TaHfTe4 (P2/m)

This crystal was derived from TaPtSe4 (P2/m; itself made from PtSe2 by substitution) by replacing Se by Te, then replacing Pt by Hf.

VASP relaxed the cell in PBE+D3(BJ), with PBE PAW potentials (Te, Hf_pv, Ta_pv), a 450 eV cutoff, Gaussian smearing of 0.1 eV.

Computing times, on virtual CPUs of a shared server
Method | k-points | One run
PBE+D3(BJ) (VASP) | 7×10×5 | 4.6 min on 1 CPU
SCAN (VASP) | 7×10×5 | 3.2 min on 8 CPUs
One run is the wall time to compute the 6-atom cell from scratch, at fixed geometry with those k-points, plus any analysis of its bands, orbitals and charges, which differs between methods.

The density of states is a broadened average over interpolated bands, and can be 20% or more from the value at the Fermi level itself.

data_TaHfTe4
_symmetry_space_group_name_H-M 'P2/m'
_symmetry_Int_Tables_number 10
_cell_length_a 6.504
_cell_length_b 3.752
_cell_length_c 6.58
_cell_angle_alpha 90
_cell_angle_beta 90.08
_cell_angle_gamma 90
loop_
_atom_site_label
_atom_site_fract_x
_atom_site_fract_y
_atom_site_fract_z
Te1 0.1621 0.5 0.2739
Te2 0.6723 0 0.2777
Ta1 0 0 0
Hf1 0.5 0.5 0

Formation energy (eV/atom): PBE+D3(BJ) gives −0.548
Volume per atom (Å³): PBE+D3(BJ) gives 26.76
Density of states at E_F (states/eV per atom): PBE+D3(BJ) gives 0.51

It has no band gap in PBE+D3(BJ), and the states at the Fermi level are mainly Ta d, Te p and Hf d.